Computed properties of NaAuBr2 (R-3m)

This crystal was modelled from AgAuBr2 (R-3m; itself made from AgBr by substitution) by replacing Ag by Na.

VASP relaxed the cell in r2SCAN, with PBE PAW potentials (Na_pv, Br, Au), a 520 eV cutoff, Gaussian smearing of 0.1 eV. That geometry also served for SCAN (VASP). A copy was also relaxed with PBEsol (VASP) and the machine-learned potential PET-OMat-S.

Computing times, on virtual CPUs of a shared Intel Xeon server
Method | k-points | One run
r2SCAN (VASP) | 10×10×10 | 4.8 min on 2 CPUs
PBEsol (VASP) | 10×10×10 | 68 s on 1 CPU
SCAN (VASP) | 10×10×10 | 16 min on 1 CPU
PET-OMat-S | n/a | under 1 s on 1 CPU
One run is the wall time to compute the 4-atom cell from scratch, at fixed geometry with those k-points, plus any analysis of its bands, orbitals and charges, which differs between methods.

A machine-learned potential finds that this structure, once disturbed, distorts and gains at least 189 meV per atom. The formation energy's elemental references include the Br2 molecule.

{"space_group": "R-3m (No. 166, hexagonal axes)", "abc_angstrom": [4.239, 4.239, 19.423], "angles": [90, 90, 120], "sites": [["Br", "6c", 0, 0, 0.2466], ["Na", "3a", 0, 0, 0], ["Au", "3b", 0, 0, 0.5]]}

Na has 6 Br at 2.97 Å; Au has 6 Br at 2.90 Å.

Band gap (eV): r2SCAN gives 1.31, PBEsol gives 0.71, SCAN gives 1.18
Formation energy (eV/atom): r2SCAN gives −0.869, PBEsol gives −0.723, PET-OMat-S gives −0.754
Volume per atom (Å³): r2SCAN gives 25.18, PBEsol gives 24.38, PET-OMat-S gives 26.16
Harmonic-mean electron mass (m_e): r2SCAN gives 0.273, PBEsol gives 0.237, SCAN gives 0.270
Harmonic-mean hole mass (m_e): PBEsol gives 0.90

In r2SCAN the gap is indirect; the valence edge is mainly Au d and Br p; the conduction edge is mainly Au s and Br s.

At 0 K, PET-OMat-S finds it unstable, with imaginary vibration at the zone centre (down to 39i cm⁻¹).